Relaxed structures: Cd2STe

Superlattices of Cd2STe and Cd2SSe were built with (001) interfaces. Each has n planes of Te and then n of Se, and n was varied. Each stands free: its atoms and lattice relaxed, so the two kinds of layer share one in-plane lattice. The two pure crystals are given unstrained, in the same structure.

Cd4S2TeSe (P-4m2), 2 + 2 superlattice, relaxed in PBEsol (Quantum ESPRESSO):
{"group": "P-4m2", "cell": {"a": 4.3, "c": 24.131}, "sites": [["Cd", "2g", 0, 0.5, 0.1828], ["Cd", "2g", 0, 0.5, 0.4426], ["Cd", "2g", 0, 0.5, 0.703], ["Cd", "2g", 0, 0.5, 0.9432], ["S", "1b", 0.5, 0.5, 0], ["S", "1c", 0.5, 0.5, 0.5], ["S", "2f", 0.5, 0.5, 0.2398], ["Se", "2e", 0, 0, 0.1198], ["Te", "2e", 0, 0, 0.3698]]}

Cd4S2TeSe (P-4m2), 3 + 3 superlattice, relaxed in PBEsol (Quantum ESPRESSO):
{"group": "P-4m2", "cell": {"a": 4.305, "c": 36.124}, "sites": [["Cd", "2g", 0, 0.5, 0.042], ["Cd", "2g", 0, 0.5, 0.2017], ["Cd", "2g", 0, 0.5, 0.3749], ["Cd", "2g", 0, 0.5, 0.5485], ["Cd", "2g", 0, 0.5, 0.7221], ["Cd", "2g", 0, 0.5, 0.8822], ["S", "2f", 0.5, 0.5, 0.0799], ["S", "2f", 0.5, 0.5, 0.2397], ["S", "2f", 0.5, 0.5, 0.4132], ["Se", "1a", 0, 0, 0], ["Se", "2e", 0, 0, 0.1598], ["Te", "1d", 0, 0, 0.5], ["Te", "2e", 0, 0, 0.3264]]}
